Relaxed structures: Ni3Zn2B

In Ni3Zn2B, one B atom in 6 was replaced by P or Ga. All runs used one cell of 36 atoms, in which the atoms and the lattice relaxed.

Ni3Zn2B (C2/m), relaxed in r2SCAN:
{"group": "C2/m", "cell": {"a": 16.767, "b": 2.608, "c": 6.118, "beta": 111.26}, "sites": [["B", "4i", 0.1532, 0.5, 0.3582], ["Ni", "4i", 0.0793, 0, 0.109], ["Ni", "4i", 0.1167, 0, 0.5606], ["Ni", "4i", 0.2401, 0, 0.32], ["Zn", "4i", 0.0123, 0.5, 0.7201], ["Zn", "4i", 0.1752, 0.5, 0.9422]]}

Ni3Zn2B (C2/m), relaxed in PBEsol:
{"group": "C2/m", "cell": {"a": 16.749, "b": 2.593, "c": 6.113, "beta": 111.4}, "sites": [["B", "4i", 0.1535, 0.5, 0.3599], ["Ni", "4i", 0.0793, 0, 0.1096], ["Ni", "4i", 0.1162, 0, 0.5618], ["Ni", "4i", 0.2406, 0, 0.3198], ["Zn", "4i", 0.0124, 0.5, 0.7203], ["Zn", "4i", 0.1751, 0.5, 0.9427]]}

Ni3Zn2B (C2/m), relaxed in HSE06:
{"group": "C2/m", "cell": {"a": 16.902, "b": 2.614, "c": 6.137, "beta": 111.24}, "sites": [["B", "4i", 0.1544, 0.5, 0.3604], ["Ni", "4i", 0.0802, 0, 0.1112], ["Ni", "4i", 0.1175, 0, 0.5576], ["Ni", "4i", 0.2389, 0, 0.3196], ["Zn", "4i", 0.0118, 0.5, 0.7216], ["Zn", "4i", 0.1746, 0.5, 0.9398]]}

Ni3Zn2B (C2/m), relaxed in HISS:
{"group": "C2/m", "cell": {"a": 16.803, "b": 2.605, "c": 6.09, "beta": 111.01}, "sites": [["B", "4i", 0.1544, 0.5, 0.3599], ["Ni", "4i", 0.0802, 0, 0.1107], ["Ni", "4i", 0.1175, 0, 0.5575], ["Ni", "4i", 0.2387, 0, 0.3194], ["Zn", "4i", 0.0116, 0.5, 0.7218], ["Zn", "4i", 0.1746, 0.5, 0.9397]]}

P substituting for B in Ni3Zn2B (C2/m), 1 in 6, relaxed in r2SCAN:
36
Lattice="2.2423 0 -5.7258 0 7.9261 0 6.1771 3.9631 5.7194" pbc="T T T"
B 3.988 1.349 -3.681
B 4.025 3.963 -3.667
B 3.988 6.577 -3.681
Ni 2.938 2.657 -2.514
Ni 2.938 5.27 -2.514
Ni 2.97 7.926 -2.527
Ni 5.088 3.963 -1.838
Ni 5.027 6.521 -1.82
Ni 5.027 9.331 -1.82
Zn 0.851 1.311 -1.606
Zn 0.872 3.963 -1.588
Zn 0.851 6.615 -1.606
Ni 7.336 3.963 -0.646
Ni 7.346 6.516 -0.592
Ni 7.346 9.336 -0.592
Zn 3.088 3.963 -0.322
Zn 3.057 6.603 -0.319
Zn 3.057 9.249 -0.319
Zn 5.335 2.665 0.323
Zn 5.335 5.261 0.323
Zn 5.303 7.926 0.337
Ni 1.101 2.65 0.631
Ni 1.101 5.276 0.631
Ni 1.076 7.926 0.622
Zn 7.608 5.27 1.604
Zn 7.6 7.926 1.588
Zn 7.608 10.582 1.604
Ni 3.325 2.646 1.834
Ni 3.325 5.28 1.834
Ni 3.253 7.926 1.822
Ni 5.476 3.963 2.503
Ni 5.545 6.542 2.451
Ni 5.545 9.31 2.451
B 4.402 5.251 3.648
B 4.402 10.601 3.648
P 4.417 7.926 3.681

P substituting for B in Ni3Zn2B (C2/m), 1 in 6, relaxed in PBEsol:
36
Lattice="2.2516 0 -5.728 0 7.857 0 6.1661 3.9285 5.7073" pbc="T T T"
B 3.993 1.337 -3.675
B 4.033 3.929 -3.661
B 3.993 6.52 -3.675
Ni 2.929 2.633 -2.511
Ni 2.929 5.224 -2.511
Ni 2.957 7.857 -2.525
Ni 5.083 3.929 -1.845
Ni 5.017 6.472 -1.828
Ni 5.017 9.242 -1.828
Zn 0.853 1.301 -1.605
Zn 0.873 3.929 -1.588
Zn 0.853 6.556 -1.605
Ni 7.335 3.929 -0.664
Ni 7.35 6.463 -0.6
Ni 7.35 9.251 -0.6
Zn 3.086 3.929 -0.325
Zn 3.054 6.545 -0.326
Zn 3.054 9.169 -0.326
Zn 5.335 2.641 0.311
Zn 5.335 5.216 0.311
Zn 5.306 7.857 0.321
Ni 1.101 2.628 0.634
Ni 1.101 5.229 0.634
Ni 1.074 7.857 0.625
Zn 7.603 5.223 1.59
Zn 7.594 7.857 1.575
Zn 7.603 10.491 1.59
Ni 3.333 2.62 1.828
Ni 3.333 5.237 1.828
Ni 3.261 7.857 1.807
Ni 5.551 6.488 2.43
Ni 5.551 9.226 2.43
Ni 5.479 3.929 2.488
B 4.395 5.213 3.631
B 4.395 10.501 3.631
P 4.413 7.857 3.663

P substituting for B in Ni3Zn2B (C2/m), 1 in 6, relaxed in HSE06:
36
Lattice="2.2348 0 -5.7194 0 8.0097 0 6.2181 4.0048 5.7371" pbc="T T T"
B 4.007 1.362 -3.666
B 4.007 6.648 -3.666
B 4.048 4.005 -3.649
Ni 2.973 2.685 -2.525
Ni 2.973 5.324 -2.525
Ni 3.007 8.01 -2.536
Ni 5.13 4.005 -1.823
Ni 5.069 6.586 -1.805
Ni 5.069 9.434 -1.805
Zn 0.837 1.325 -1.603
Zn 0.855 4.005 -1.585
Zn 0.837 6.685 -1.603
Ni 7.359 4.005 -0.629
Ni 7.364 6.585 -0.59
Ni 7.364 9.434 -0.59
Zn 3.097 4.005 -0.328
Zn 3.065 6.674 -0.319
Zn 3.065 9.345 -0.319
Zn 5.364 2.692 0.348
Zn 5.364 5.318 0.348
Zn 5.333 8.01 0.365
Ni 1.117 2.676 0.643
Ni 1.117 5.333 0.643
Ni 1.09 8.01 0.633
Zn 7.651 5.329 1.622
Zn 7.647 8.01 1.602
Zn 7.651 10.69 1.622
Ni 3.318 2.676 1.841
Ni 3.318 5.334 1.841
Ni 3.252 8.01 1.837
Ni 5.47 4.005 2.535
Ni 5.534 6.607 2.49
Ni 5.534 9.412 2.49
B 4.418 5.301 3.665
P 4.431 8.01 3.695
B 4.418 10.719 3.665

P substituting for B in Ni3Zn2B (C2/m), 1 in 6, relaxed in HISS:
36
Lattice="2.2056 0 -5.6746 0 7.9936 0 6.1926 3.9968 5.7139" pbc="T T T"
B 3.972 1.357 -3.636
B 4.013 3.997 -3.618
B 3.972 6.636 -3.636
Ni 2.948 2.679 -2.501
Ni 2.948 5.315 -2.501
Ni 2.978 7.994 -2.511
Ni 5.095 3.997 -1.795
Ni 5.039 6.577 -1.78
Ni 5.039 9.41 -1.78
Zn 0.822 1.322 -1.588
Zn 0.84 3.997 -1.571
Zn 0.822 6.671 -1.588
Ni 7.309 3.997 -0.599
Ni 7.312 6.576 -0.566
Ni 7.312 9.411 -0.566
Zn 3.071 3.997 -0.316
Zn 3.044 6.661 -0.308
Zn 3.044 9.326 -0.308
Zn 5.33 2.687 0.358
Zn 5.33 5.307 0.358
Zn 5.304 7.994 0.376
Ni 1.111 2.67 0.637
Ni 1.111 5.324 0.637
Ni 1.087 7.994 0.627
Zn 7.61 5.318 1.629
Zn 7.607 7.994 1.611
Zn 7.61 10.669 1.629
Ni 3.296 2.671 1.836
Ni 3.296 5.323 1.836
Ni 3.236 7.994 1.833
Ni 5.442 3.997 2.533
Ni 5.501 6.595 2.489
Ni 5.501 9.392 2.489
B 4.4 5.287 3.658
P 4.413 7.994 3.682
B 4.4 10.7 3.658

Ga substituting for B in Ni3Zn2B (C2/m), 1 in 6, relaxed in r2SCAN:
36
Lattice="2.2347 0 -5.7458 0 7.9055 0 6.2265 3.9527 5.767" pbc="T T T"
B 3.992 1.347 -3.677
B 4.061 3.953 -3.662
B 3.992 6.559 -3.677
Ni 2.925 2.663 -2.518
Ni 2.925 5.243 -2.518
Ni 2.983 7.905 -2.52
Ni 5.151 3.953 -1.861
Ni 4.975 6.454 -1.809
Ni 4.975 9.357 -1.809
Zn 0.826 1.314 -1.598
Zn 0.831 3.953 -1.571
Zn 0.826 6.591 -1.598
Ni 7.35 3.953 -0.645
Ni 7.395 6.446 -0.442
Ni 7.395 9.365 -0.442
Zn 3.107 3.953 -0.335
Zn 3.043 6.582 -0.322
Zn 3.043 9.229 -0.322
Zn 5.348 2.678 0.322
Zn 5.348 5.227 0.322
Zn 5.334 7.905 0.317
Ni 1.058 7.905 0.619
Ni 1.128 2.651 0.657
Ni 1.128 5.254 0.657
Zn 7.651 7.905 1.639
Zn 7.674 5.227 1.666
Zn 7.674 10.584 1.666
Ni 3.364 2.616 1.849
Ni 3.364 5.29 1.849
Ni 3.227 7.905 1.774
Ni 5.673 6.47 2.38
Ni 5.673 9.341 2.38
Ni 5.467 3.953 2.562
B 4.454 5.341 3.677
Ga 4.489 7.905 3.695
B 4.454 10.469 3.677

Ga substituting for B in Ni3Zn2B (C2/m), 1 in 6, relaxed in PBEsol:
36
Lattice="2.2368 0 -5.7404 0 7.8641 0 6.209 3.932 5.7525" pbc="T T T"
B 3.99 1.338 -3.669
B 4.057 3.932 -3.654
B 3.99 6.526 -3.669
Ni 2.912 2.649 -2.512
Ni 2.912 5.215 -2.512
Ni 2.97 7.864 -2.512
Ni 5.135 3.932 -1.863
Ni 4.962 6.423 -1.814
Ni 4.962 9.305 -1.814
Zn 0.826 1.308 -1.598
Zn 0.829 3.932 -1.57
Zn 0.826 6.556 -1.598
Ni 7.339 3.932 -0.655
Ni 7.385 6.41 -0.449
Ni 7.385 9.318 -0.449
Zn 3.1 3.932 -0.334
Zn 3.036 6.546 -0.325
Zn 3.036 9.182 -0.325
Zn 5.34 2.664 0.312
Zn 5.34 5.2 0.312
Zn 5.328 7.864 0.306
Ni 1.057 7.864 0.621
Ni 1.125 2.638 0.658
Ni 1.125 5.226 0.658
Zn 7.633 7.864 1.628
Zn 7.657 5.2 1.656
Zn 7.657 10.528 1.656
Ni 3.365 2.601 1.842
Ni 3.365 5.263 1.842
Ni 3.232 7.864 1.761
Ni 5.661 6.438 2.365
Ni 5.661 9.29 2.365
Ni 5.466 3.932 2.544
B 4.442 5.311 3.662
Ga 4.477 7.864 3.685
B 4.442 10.417 3.662

Ga substituting for B in Ni3Zn2B (C2/m), 1 in 6, relaxed in HSE06:
36
Lattice="2.248 0 -5.7515 0 7.9377 0 6.293 3.9689 5.7841" pbc="T T T"
B 4.036 1.356 -3.663
B 4.112 3.969 -3.653
B 4.036 6.582 -3.663
Ni 2.974 2.675 -2.537
Ni 2.974 5.262 -2.537
Ni 3.035 7.938 -2.54
Ni 5.212 3.969 -1.851
Ni 5.037 6.471 -1.797
Ni 5.037 9.404 -1.797
Zn 0.823 1.317 -1.588
Zn 0.826 3.969 -1.563
Zn 0.823 6.621 -1.588
Ni 7.407 3.969 -0.641
Ni 7.453 6.472 -0.465
Ni 7.453 9.404 -0.465
Zn 3.132 3.969 -0.343
Zn 3.067 6.609 -0.331
Zn 3.067 9.266 -0.331
Zn 5.408 2.684 0.348
Zn 5.408 5.254 0.348
Zn 5.385 7.938 0.353
Ni 1.072 7.938 0.629
Ni 1.15 2.661 0.671
Ni 1.15 5.277 0.671
Zn 7.736 7.938 1.636
Zn 7.76 5.258 1.667
Zn 7.76 10.618 1.667
Ni 3.227 7.938 1.781
Ni 3.379 2.627 1.854
Ni 3.379 5.311 1.854
Ni 5.727 6.486 2.425
Ni 5.727 9.39 2.425
Ni 5.499 3.969 2.588
B 4.478 5.351 3.671
Ga 4.511 7.938 3.682
B 4.478 10.525 3.671

Ga substituting for B in Ni3Zn2B (C2/m), 1 in 6, relaxed in HISS:
36
Lattice="2.2207 0 -5.7039 0 7.9165 0 6.2728 3.9582 5.7581" pbc="T T T"
B 4.004 1.353 -3.629
B 4.081 3.958 -3.619
B 4.004 6.564 -3.629
Ni 2.952 2.667 -2.511
Ni 2.952 5.249 -2.511
Ni 3.011 7.916 -2.514
Ni 5.18 3.958 -1.822
Ni 5.008 6.455 -1.768
Ni 5.008 9.377 -1.768
Zn 0.81 1.312 -1.573
Zn 0.81 6.604 -1.573
Zn 0.815 3.958 -1.548
Ni 7.362 3.958 -0.611
Ni 7.405 6.459 -0.445
Ni 7.405 9.374 -0.445
Zn 3.113 3.958 -0.332
Zn 3.046 6.592 -0.321
Zn 3.046 9.241 -0.321
Zn 5.38 2.676 0.36
Zn 5.38 5.241 0.36
Zn 5.356 7.916 0.369
Ni 1.071 7.916 0.623
Ni 1.146 2.653 0.664
Ni 1.146 5.263 0.664
Zn 7.704 7.916 1.642
Zn 7.727 5.244 1.672
Zn 7.727 10.589 1.672
Ni 3.361 2.621 1.847
Ni 3.361 5.296 1.847
Ni 3.21 7.916 1.778
Ni 5.705 6.469 2.426
Ni 5.705 9.364 2.426
Ni 5.479 3.958 2.583
B 4.459 5.332 3.657
Ga 4.494 7.916 3.663
B 4.459 10.501 3.657
